Relaxed structures: Sr2CaAg2Al7

In Sr2CaAg2Al7, one Al atom in 21 (6-fold site) was replaced by Zn or Cd. All runs used one cell of 36 atoms, in which the atoms and the lattice relaxed.

Sr2CaAg2Al7 (C2/m), relaxed in r2SCAN:
{"group": "C2/m", "cell": {"a": 9.893, "b": 5.714, "c": 9.652, "beta": 109.86}, "sites": [["Ag", "4i", 0.1647, 0.5, 0.9934], ["Al", "2d", 0, 0.5, 0.5], ["Al", "4i", 0.0819, 0.5, 0.2388], ["Al", "8j", 0.1713, 0.2461, 0.7613], ["Ca", "2a", 0, 0, 0], ["Sr", "4i", 0.143, 0, 0.4292]]}

Sr2CaAg2Al7 (C2/m), relaxed in PBEsol:
{"group": "C2/m", "cell": {"a": 9.836, "b": 5.681, "c": 9.57, "beta": 109.91}, "sites": [["Ag", "4i", 0.1648, 0.5, 0.9937], ["Al", "2d", 0, 0.5, 0.5], ["Al", "4i", 0.0819, 0.5, 0.2389], ["Al", "8j", 0.1713, 0.2461, 0.7611], ["Ca", "2a", 0, 0, 0], ["Sr", "4i", 0.143, 0, 0.4293]]}

Sr2CaAg2Al7 (C2/m), relaxed in HSE06:
{"group": "C2/m", "cell": {"a": 9.933, "b": 5.74, "c": 9.667, "beta": 109.87}, "sites": [["Ag", "4i", 0.1645, 0.5, 0.9927], ["Al", "2d", 0, 0.5, 0.5], ["Al", "4i", 0.0825, 0.5, 0.2399], ["Al", "8j", 0.171, 0.2456, 0.7601], ["Ca", "2a", 0, 0, 0], ["Sr", "4i", 0.1428, 0, 0.4285]]}

Zn substituting for Al (6-fold site) in Sr2CaAg2Al7 (C2/m), 1 in 21, relaxed in r2SCAN:
{"group": "C2/m", "cell": {"a": 9.877, "b": 17.11, "c": 9.662, "beta": 109.81}, "sites": [["Ag", "4i", 0.1644, 0.5, 0.9948], ["Ag", "8j", 0.1646, 0.1664, 0.993], ["Al", "4h", 0, 0.1665, 0.5], ["Al", "4i", 0.0806, 0.5, 0.2395], ["Al", "8j", 0.0822, 0.1667, 0.2389], ["Al", "8j", 0.1712, 0.416, 0.7617], ["Al", "8j", 0.1713, 0.082, 0.7604], ["Al", "8j", 0.1715, 0.2515, 0.7613], ["Ca", "2a", 0, 0, 0], ["Ca", "4g", 0, 0.3335, 0], ["Sr", "4i", 0.1439, 0, 0.4296], ["Sr", "8j", 0.143, 0.3335, 0.43], ["Zn", "2d", 0, 0.5, 0.5]]}

Zn substituting for Al (6-fold site) in Sr2CaAg2Al7 (C2/m), 1 in 21, relaxed in PBEsol:
{"group": "C2/m", "cell": {"a": 9.819, "b": 17.014, "c": 9.574, "beta": 109.86}, "sites": [["Ag", "4i", 0.1643, 0.5, 0.9948], ["Ag", "8j", 0.1649, 0.1664, 0.9934], ["Al", "4h", 0, 0.1665, 0.5], ["Al", "4i", 0.0809, 0.5, 0.2402], ["Al", "8j", 0.0823, 0.1666, 0.2388], ["Al", "8j", 0.1707, 0.4161, 0.7608], ["Al", "8j", 0.1713, 0.2515, 0.7613], ["Al", "8j", 0.1714, 0.082, 0.7605], ["Ca", "2a", 0, 0, 0], ["Ca", "4g", 0, 0.3335, 0], ["Sr", "4i", 0.1438, 0, 0.4297], ["Sr", "8j", 0.143, 0.3335, 0.43], ["Zn", "2d", 0, 0.5, 0.5]]}

Zn substituting for Al (6-fold site) in Sr2CaAg2Al7 (C2/m), 1 in 21, relaxed in HSE06:
{"group": "C2/m", "cell": {"a": 9.924, "b": 17.195, "c": 9.684, "beta": 109.86}, "sites": [["Ag", "4i", 0.1644, 0.5, 0.9949], ["Ag", "8j", 0.1645, 0.1664, 0.9922], ["Al", "4h", 0, 0.1664, 0.5], ["Al", "4i", 0.0808, 0.5, 0.2401], ["Al", "8j", 0.0828, 0.1666, 0.2399], ["Al", "8j", 0.1709, 0.0819, 0.7591], ["Al", "8j", 0.1712, 0.4159, 0.7614], ["Al", "8j", 0.1714, 0.2516, 0.7603], ["Ca", "2a", 0, 0, 0], ["Ca", "4g", 0, 0.3335, 0], ["Sr", "4i", 0.1432, 0, 0.4288], ["Sr", "8j", 0.1429, 0.3333, 0.4292], ["Zn", "2d", 0, 0.5, 0.5]]}

Cd substituting for Al (6-fold site) in Sr2CaAg2Al7 (C2/m), 1 in 21, relaxed in r2SCAN:
{"group": "C2/m", "cell": {"a": 9.906, "b": 17.16, "c": 9.699, "beta": 109.82}, "sites": [["Ag", "4i", 0.1662, 0.5, 0.9954], ["Ag", "8j", 0.1635, 0.1673, 0.992], ["Al", "4h", 0, 0.1665, 0.5], ["Al", "4i", 0.081, 0.5, 0.2347], ["Al", "8j", 0.0821, 0.1665, 0.2389], ["Al", "8j", 0.1712, 0.0823, 0.7604], ["Al", "8j", 0.1714, 0.2515, 0.7613], ["Al", "8j", 0.174, 0.4148, 0.7664], ["Ca", "2a", 0, 0, 0], ["Ca", "4g", 0, 0.3338, 0], ["Cd", "2d", 0, 0.5, 0.5], ["Sr", "4i", 0.1414, 0, 0.4284], ["Sr", "8j", 0.1436, 0.3325, 0.4288]]}

Cd substituting for Al (6-fold site) in Sr2CaAg2Al7 (C2/m), 1 in 21, relaxed in PBEsol:
{"group": "C2/m", "cell": {"a": 9.849, "b": 17.065, "c": 9.61, "beta": 109.87}, "sites": [["Ag", "4i", 0.1663, 0.5, 0.9954], ["Ag", "8j", 0.1637, 0.1673, 0.9925], ["Al", "4h", 0, 0.1665, 0.5], ["Al", "4i", 0.0811, 0.5, 0.2354], ["Al", "8j", 0.0822, 0.1665, 0.2389], ["Al", "8j", 0.1712, 0.2515, 0.7612], ["Al", "8j", 0.1713, 0.0823, 0.7605], ["Al", "8j", 0.1734, 0.415, 0.7656], ["Ca", "2a", 0, 0, 0], ["Ca", "4g", 0, 0.3338, 0], ["Cd", "2d", 0, 0.5, 0.5], ["Sr", "4i", 0.1413, 0, 0.4285], ["Sr", "8j", 0.1437, 0.3325, 0.4289]]}

Cd substituting for Al (6-fold site) in Sr2CaAg2Al7 (C2/m), 1 in 21, relaxed in HSE06:
{"group": "C2/m", "cell": {"a": 9.953, "b": 17.244, "c": 9.718, "beta": 109.87}, "sites": [["Ag", "4i", 0.166, 0.5, 0.9952], ["Ag", "8j", 0.1634, 0.1672, 0.9913], ["Al", "4h", 0, 0.1664, 0.5], ["Al", "4i", 0.0814, 0.5, 0.2357], ["Al", "8j", 0.0827, 0.1664, 0.24], ["Al", "8j", 0.1709, 0.0822, 0.759], ["Al", "8j", 0.1712, 0.2516, 0.7602], ["Al", "8j", 0.1738, 0.4147, 0.7657], ["Ca", "2a", 0, 0, 0], ["Ca", "4g", 0, 0.3337, 0], ["Cd", "2d", 0, 0.5, 0.5], ["Sr", "4i", 0.1409, 0, 0.4277], ["Sr", "8j", 0.1435, 0.3323, 0.4281]]}
